Relaxed structures: Al8P7As

In Al8P7As, one Al atom in 32 (site 7 of 8) was replaced by Zn or Cd. All runs used one cell of 64 atoms, in which the atoms and the lattice relaxed.

Al8P7As (Pm), relaxed in r2SCAN:
{"group": "Pm", "cell": {"a": 6.739, "b": 3.891, "c": 12.906, "beta": 100.03}, "sites": [["Al", "1a", 0.0013, 0, 0.0049], ["Al", "1a", 0.2555, 0, 0.748], ["Al", "1a", 0.4994, 0, 0.4985], ["Al", "1a", 0.7498, 0, 0.2507], ["Al", "1b", 0.0001, 0.5, 0.4998], ["Al", "1b", 0.2508, 0.5, 0.251], ["Al", "1b", 0.5005, 0.5, 0.0003], ["Al", "1b", 0.7426, 0.5, 0.7468], ["As", "1a", 0.938, 0, 0.8129], ["P", "1a", 0.1881, 0, 0.5612], ["P", "1a", 0.4374, 0, 0.3123], ["P", "1a", 0.6866, 0, 0.0637], ["P", "1b", 0.1895, 0.5, 0.0645], ["P", "1b", 0.4372, 0.5, 0.8126], ["P", "1b", 0.6857, 0.5, 0.5603], ["P", "1b", 0.9375, 0.5, 0.3126]]}

Al8P7As (Pm), relaxed in PBEsol:
{"group": "Pm", "cell": {"a": 6.729, "b": 3.886, "c": 12.888, "beta": 100.04}, "sites": [["Al", "1a", 0.0013, 0, 0.0051], ["Al", "1a", 0.2558, 0, 0.7479], ["Al", "1a", 0.4994, 0, 0.4984], ["Al", "1a", 0.7498, 0, 0.2507], ["Al", "1b", 0.0001, 0.5, 0.4998], ["Al", "1b", 0.2508, 0.5, 0.251], ["Al", "1b", 0.5005, 0.5, 0.0003], ["Al", "1b", 0.7423, 0.5, 0.7466], ["As", "1a", 0.9382, 0, 0.813], ["P", "1a", 0.1881, 0, 0.5611], ["P", "1a", 0.4374, 0, 0.3122], ["P", "1a", 0.6864, 0, 0.0637], ["P", "1b", 0.1897, 0.5, 0.0645], ["P", "1b", 0.4371, 0.5, 0.8127], ["P", "1b", 0.6856, 0.5, 0.5601], ["P", "1b", 0.9375, 0.5, 0.3126]]}

Al8P7As (Pm), relaxed in r2SCAN+D3(BJ)-ATM:
{"group": "Pm", "cell": {"a": 6.717, "b": 3.878, "c": 12.863, "beta": 100.03}, "sites": [["Al", "1a", 0.0013, 0, 0.0049], ["Al", "1a", 0.2556, 0, 0.748], ["Al", "1a", 0.4994, 0, 0.4985], ["Al", "1a", 0.7498, 0, 0.2507], ["Al", "1b", 0.0001, 0.5, 0.4998], ["Al", "1b", 0.2507, 0.5, 0.251], ["Al", "1b", 0.5005, 0.5, 0.0003], ["Al", "1b", 0.7426, 0.5, 0.7468], ["As", "1a", 0.9381, 0, 0.813], ["P", "1a", 0.1881, 0, 0.5612], ["P", "1a", 0.4374, 0, 0.3123], ["P", "1a", 0.6865, 0, 0.0637], ["P", "1b", 0.1895, 0.5, 0.0645], ["P", "1b", 0.4371, 0.5, 0.8126], ["P", "1b", 0.6857, 0.5, 0.5603], ["P", "1b", 0.9375, 0.5, 0.3126]]}

Al8P7As (Pm), relaxed in HSE06:
{"group": "Pm", "cell": {"a": 6.737, "b": 3.889, "c": 12.901, "beta": 100.02}, "sites": [["Al", "1a", 0.0013, 0, 0.0051], ["Al", "1a", 0.2558, 0, 0.7479], ["Al", "1a", 0.4994, 0, 0.4984], ["Al", "1a", 0.7498, 0, 0.2507], ["Al", "1b", 0.0001, 0.5, 0.4998], ["Al", "1b", 0.2508, 0.5, 0.251], ["Al", "1b", 0.5005, 0.5, 0.0003], ["Al", "1b", 0.7423, 0.5, 0.7466], ["As", "1a", 0.9381, 0, 0.8129], ["P", "1a", 0.1882, 0, 0.5612], ["P", "1a", 0.4374, 0, 0.3123], ["P", "1a", 0.6865, 0, 0.0637], ["P", "1b", 0.1896, 0.5, 0.0646], ["P", "1b", 0.4371, 0.5, 0.8126], ["P", "1b", 0.6857, 0.5, 0.5602], ["P", "1b", 0.9376, 0.5, 0.3126]]}

Zn substituting for Al (site 7 of 8) in Al8P7As (Pm), 1 in 32, relaxed in r2SCAN:
64
Lattice="-6.7376 7.7647 0.0042 -6.7376 -7.7647 0.0042 4.4838 0 12.7312" pbc="T T T"
Al -10.105 -1.935 0.014
Al -3.367 -1.947 0.009
Al -10.102 1.941 0.017
Al -3.363 1.941 0.007
Al -6.745 -3.885 0.069
Al -6.742 -0.001 0.067
Al -0.008 0.003 0.065
Al -6.742 3.883 0.067
P -5.599 -5.824 0.824
P -8.998 -3.874 0.814
P -5.606 -1.943 0.828
P -8.99 0.002 0.824
P -2.261 -0.008 0.809
P -5.605 1.941 0.827
P -8.99 3.88 0.824
P -5.606 5.826 0.828
Al -5.637 -5.824 3.205
Al -2.253 -3.878 3.2
Al -5.614 -1.942 3.206
Al -8.991 -0.005 3.204
Al -2.241 0.023 3.195
Al -5.607 1.941 3.205
Al -2.241 3.859 3.195
Al -5.614 5.824 3.206
P -4.494 -3.885 3.985
P -7.863 -1.948 3.988
P -1.125 -1.935 3.984
P -11.231 0.002 3.989
P -4.489 -0.001 3.983
P -7.861 1.941 3.987
P -1.123 1.941 3.974
P -4.489 3.883 3.983
Al -4.513 -3.87 6.358
Al -7.849 -1.965 6.372
Al -1.111 -1.917 6.368
Al -4.495 0.022 6.355
Al 2.224 -0.012 6.354
Al -7.868 1.941 6.368
Zn -1.124 1.941 6.357
Al -4.495 3.861 6.355
P -3.383 -5.824 7.135
P -3.368 -1.928 7.135
P -6.741 -0.003 7.146
P -3.377 1.941 7.138
P -6.741 3.885 7.146
P -3.368 5.811 7.135
P -6.723 -3.881 7.155
P 0.014 -0.001 7.151
Al -3.427 -5.824 9.502
Al -6.7 -3.876 9.5
Al -3.424 -1.934 9.5
Al -6.705 0.002 9.517
Al 0.038 -0.006 9.495
Al -3.431 1.941 9.48
Al -6.705 3.88 9.517
Al -3.424 5.816 9.5
P 1.109 1.941 10.348
As -2.25 -3.88 10.356
P -5.624 -1.935 10.359
P 1.113 -1.948 10.355
As -8.987 -0.003 10.361
As -2.243 0.006 10.356
P -5.626 1.941 10.363
As -2.243 3.876 10.356

Zn substituting for Al (site 7 of 8) in Al8P7As (Pm), 1 in 32, relaxed in r2SCAN+D3(BJ)-ATM:
64
Lattice="-6.7138 7.7442 -0.0011 -6.7138 -7.7442 -0.0011 4.4779 0 12.6831" pbc="T T T"
Al -10.07 -1.932 0.007
Al -3.356 -1.94 0.008
Al -10.068 1.936 0.01
Al -3.354 1.936 0.005
Al -6.719 -3.874 0.069
Al -6.715 -0.001 0.066
Al -0.005 0.002 0.07
Al -6.715 3.873 0.066
P -5.581 -5.808 0.818
P -8.966 -3.867 0.803
P -5.586 -1.938 0.82
P -8.959 0.002 0.813
P -2.252 -0.005 0.804
P -5.586 1.936 0.82
P -8.959 3.87 0.813
P -5.586 5.81 0.82
Al -5.617 -5.808 3.189
Al -2.241 -3.867 3.188
Al -5.593 -1.937 3.189
Al -8.954 -0.005 3.187
Al -2.227 0.022 3.182
Al -5.588 1.936 3.188
Al -2.227 3.85 3.182
Al -5.593 5.809 3.189
P -4.477 -3.875 3.963
P -7.834 -1.942 3.965
P -1.12 -1.93 3.966
P -11.191 0.003 3.962
P -4.47 0 3.961
P -7.833 1.936 3.964
P -1.119 1.936 3.961
P -4.47 3.873 3.961
Al -4.492 -3.862 6.327
Al -7.816 -1.958 6.338
Al -1.103 -1.914 6.339
Al -4.471 0.021 6.324
Al 2.222 -0.01 6.328
Al -7.836 1.936 6.333
Zn -1.112 1.936 6.329
Al -4.471 3.851 6.324
P -3.369 -5.808 7.102
P -6.701 -3.875 7.118
P -3.353 -1.925 7.102
P -6.712 -0.001 7.112
P 0.013 0.003 7.119
P -3.356 1.936 7.104
P -6.712 3.873 7.112
P -3.353 5.797 7.102
Al -3.407 1.936 9.438
Al -3.407 -5.808 9.458
Al -6.665 -3.866 9.456
Al -3.403 -1.93 9.457
Al -6.67 0.002 9.474
Al 0.049 -0.006 9.457
Al -6.67 3.87 9.474
Al -3.403 5.802 9.457
As -2.234 -3.87 10.314
P -5.596 -1.93 10.313
P 1.118 -1.942 10.314
As -8.948 -0.002 10.313
As -2.228 0.006 10.313
P -5.598 1.936 10.315
P 1.112 1.936 10.306
As -2.228 3.867 10.313

Zn substituting for Al (site 7 of 8) in Al8P7As (Pm), 1 in 32, relaxed in HSE06:
64
Lattice="-6.7338 7.7653 -0.0005 -6.7338 -7.7653 -0.0005 4.4902 0 12.7342" pbc="T T T"
Al -10.099 -1.937 0.007
Al -3.366 -1.946 0.007
Al -10.099 1.941 0.009
Al -3.365 1.941 0.002
Al -6.739 -3.884 0.069
Al -6.736 0 0.069
Al -0.005 0.001 0.07
Al -6.736 3.883 0.069
P -5.599 -5.824 0.821
P -8.993 -3.879 0.807
P -5.601 -1.943 0.828
P -8.987 0.001 0.82
P -2.259 -0.004 0.807
P -5.601 1.941 0.827
P -8.987 3.881 0.82
P -5.601 5.826 0.828
Al -5.632 -5.824 3.196
Al -2.248 -3.878 3.201
Al -5.609 -1.942 3.203
Al -8.982 -0.004 3.201
Al -2.234 0.021 3.19
Al -5.605 1.941 3.202
Al -2.234 3.862 3.19
Al -5.609 5.824 3.203
P -4.491 -3.886 3.98
P -7.856 -1.947 3.983
P -1.123 -1.936 3.983
P -11.224 0.003 3.98
P -4.483 0 3.978
P -7.856 1.941 3.981
P -1.121 1.941 3.967
P -4.483 3.882 3.978
Zn -1.117 1.941 6.349
Al -4.504 -3.871 6.352
Al -7.839 -1.96 6.365
Al -1.105 -1.923 6.366
Al -4.489 0.021 6.351
Al 2.23 -0.012 6.353
Al -7.86 1.941 6.359
Al -4.489 3.862 6.351
P -3.378 -5.824 7.129
P -3.363 -1.929 7.13
P -6.733 0.002 7.143
P -3.377 1.941 7.137
P -6.733 3.88 7.143
P -3.363 5.811 7.13
P -6.715 -3.876 7.152
P 0.019 -0.007 7.152
Al -3.423 -5.824 9.492
Al -6.682 -3.875 9.495
Al -3.417 -1.934 9.491
Al -6.689 0.001 9.51
Al 0.052 -0.008 9.496
Al -3.427 1.941 9.475
Al -6.689 3.881 9.51
Al -3.417 5.816 9.491
As -2.241 -3.881 10.356
P -5.612 -1.933 10.358
P 1.122 -1.949 10.359
As -8.975 -0.002 10.356
As -2.234 0.007 10.358
P -5.618 1.941 10.36
P 1.114 1.941 10.35
As -2.234 3.876 10.358

Cd substituting for Al (site 7 of 8) in Al8P7As (Pm), 1 in 32, relaxed in r2SCAN:
64
Lattice="-6.7578 7.786 -0.0058 -6.7578 -7.786 -0.0058 4.5162 0 12.7523" pbc="T T T"
Al -3.378 -1.966 0.006
Al -10.136 -1.927 0
Al -10.131 1.946 0.006
Al -3.376 1.946 -0.001
Al -6.765 -3.893 0.058
Al -6.757 -0.001 0.062
Al -0.007 0 0.064
Al -6.757 3.894 0.062
P -5.615 -5.839 0.802
P -9.03 -3.878 0.778
P -5.623 -1.951 0.82
P -9.012 0.006 0.817
P -2.272 -0.015 0.784
P -5.62 1.946 0.821
P -9.012 3.887 0.817
P -5.623 5.844 0.82
Al -5.629 -5.839 3.18
Al -2.252 -3.89 3.204
Al -5.627 -1.949 3.199
Al -9.01 -0.003 3.198
Al -2.255 0.002 3.164
Al -5.624 1.946 3.199
Al -2.255 3.891 3.164
Al -5.627 5.842 3.199
P -1.128 1.946 3.835
P -4.501 -3.894 3.981
P -7.882 -1.954 3.977
P -1.124 -1.939 3.983
P -11.259 0.001 3.975
P -4.501 -0.001 3.975
P -7.88 1.946 3.98
P -4.501 3.894 3.975
Al -4.478 -3.867 6.357
Al -7.866 -1.954 6.364
Al -1.108 -1.939 6.37
Al -11.236 -0.026 6.351
Al -4.53 0.004 6.35
Al -7.887 1.946 6.361
Cd -1.118 1.946 6.368
Al -4.53 3.889 6.35
P -3.382 -5.839 7.138
P -3.357 -1.917 7.14
P -6.77 0.005 7.147
P -6.77 3.888 7.147
P -3.357 5.81 7.14
P -6.659 -3.784 7.203
P 0.099 -0.109 7.209
P -3.513 1.946 7.183
Al -3.421 -5.839 9.508
Al -6.69 -3.87 9.538
Al -3.416 -1.934 9.509
Al -6.714 0.004 9.521
Al 0.068 -0.023 9.544
Al -3.439 1.946 9.517
Al -6.714 3.889 9.521
Al -3.416 5.827 9.509
As -2.247 -3.889 10.361
P 1.14 -1.972 10.379
P -5.618 -1.921 10.373
As -9.004 -0.004 10.356
As -2.232 0.007 10.368
P -5.642 1.946 10.376
P 1.13 1.946 10.362
As -2.232 3.886 10.368

Cd substituting for Al (site 7 of 8) in Al8P7As (Pm), 1 in 32, relaxed in PBEsol:
64
Lattice="-6.7465 7.7726 -0.0044 -6.7465 -7.7726 -0.0044 4.506 0 12.7287" pbc="T T T"
Al -3.373 -1.964 0.007
Al -10.119 -1.923 0.003
Al -10.114 1.943 0.008
Al -3.371 1.943 0
Al -6.755 -3.887 0.064
Al -6.747 -0.001 0.067
Al -0.008 0 0.069
Al -6.747 3.887 0.067
P -5.605 -5.829 0.804
P -9.017 -3.871 0.78
P -5.613 -1.948 0.822
P -8.998 0.006 0.819
P -2.27 -0.015 0.785
P -5.609 1.943 0.822
P -8.998 3.88 0.819
P -5.613 5.834 0.822
Al -5.621 -5.829 3.177
Al -2.249 -3.883 3.201
Al -5.618 -1.945 3.196
Al -8.995 -0.004 3.197
Al -2.251 0.003 3.161
Al -5.614 1.943 3.196
Al -2.251 3.883 3.161
Al -5.618 5.831 3.196
P -1.126 1.943 3.843
P -4.494 -3.888 3.974
P -7.869 -1.951 3.972
P -1.122 -1.935 3.977
P -11.241 0.002 3.97
P -4.493 -0.001 3.969
P -7.867 1.943 3.974
P -4.493 3.888 3.969
Al -4.472 -3.859 6.347
Al -11.218 -0.027 6.342
Al -4.524 0.006 6.34
Al -4.524 3.88 6.34
Al -7.852 -1.954 6.355
Al -1.106 -1.932 6.36
Al -7.875 1.943 6.352
Cd -1.116 1.943 6.356
P -3.378 -5.829 7.123
P -3.353 -1.913 7.124
P -6.76 0.003 7.133
P -6.76 3.883 7.133
P -3.353 5.799 7.124
P -6.655 -3.791 7.183
P 0.092 -0.095 7.188
P -3.492 1.943 7.162
Al -3.421 -5.829 9.489
Al -6.679 -3.864 9.517
Al -3.416 -1.931 9.489
Al -6.703 0.004 9.502
Al 0.068 -0.022 9.522
Al -3.44 1.943 9.495
Al -6.703 3.882 9.502
Al -3.416 5.817 9.489
As -2.244 -3.882 10.345
As -8.991 -0.004 10.341
P 1.124 1.943 10.344
P 1.134 -1.968 10.361
P -5.612 -1.918 10.356
As -2.23 0.008 10.351
P -5.636 1.943 10.359
As -2.23 3.878 10.351

Cd substituting for Al (site 7 of 8) in Al8P7As (Pm), 1 in 32, relaxed in r2SCAN+D3(BJ)-ATM:
64
Lattice="-6.7325 7.7628 -0.0052 -6.7325 -7.7628 -0.0052 4.4981 0 12.7092" pbc="T T T"
Al -3.365 -1.961 0.006
Al -10.098 -1.921 0.001
Al -10.092 1.941 0.007
Al -3.363 1.941 -0.001
Al -6.739 -3.881 0.059
Al -6.731 -0.001 0.063
Al -0.007 0 0.064
Al -6.731 3.882 0.063
P -5.594 -5.822 0.8
P -8.997 -3.866 0.776
P -5.602 -1.945 0.818
P -8.979 0.006 0.815
P -2.264 -0.015 0.781
P -5.598 1.941 0.819
P -8.979 3.875 0.815
P -5.602 5.827 0.818
Al -8.979 -3.882 3.149
Al -5.607 -5.822 3.17
Al -2.244 -3.878 3.194
Al -5.607 -1.943 3.188
Al -8.976 -0.003 3.188
Al -2.247 0.001 3.154
Al -5.603 1.941 3.189
Al -5.607 5.824 3.188
P -1.125 1.941 3.822
P -4.485 -3.883 3.968
P -7.853 -1.948 3.964
P -1.12 -1.933 3.97
P -11.218 0.001 3.962
P -4.485 -0.002 3.962
P -7.851 1.941 3.967
P -4.485 3.883 3.962
Al -4.463 -3.856 6.336
Al -7.837 -1.947 6.343
Al -1.104 -1.934 6.348
Al -11.195 -0.025 6.33
Al -4.513 0.003 6.329
Al -7.858 1.941 6.34
Cd -1.113 1.941 6.346
Al -4.513 3.878 6.329
P -3.372 -5.822 7.114
P -3.347 -1.913 7.116
P -6.746 0.005 7.124
P -6.746 3.876 7.124
P -3.347 5.794 7.116
P -6.638 -3.772 7.179
P 0.095 -0.109 7.184
P -3.501 1.941 7.159
Al -3.408 -5.822 9.477
Al -6.665 -3.859 9.507
Al -3.403 -1.929 9.477
Al -6.688 0.004 9.49
Al 0.068 -0.023 9.512
Al -3.425 1.941 9.486
Al -6.688 3.878 9.49
Al -3.403 5.811 9.477
As -2.239 -3.878 10.327
P 1.135 -1.966 10.345
P -5.598 -1.915 10.339
As -8.971 -0.003 10.322
As -2.225 0.007 10.334
P -5.622 1.941 10.342
P 1.124 1.941 10.327
As -2.225 3.875 10.334
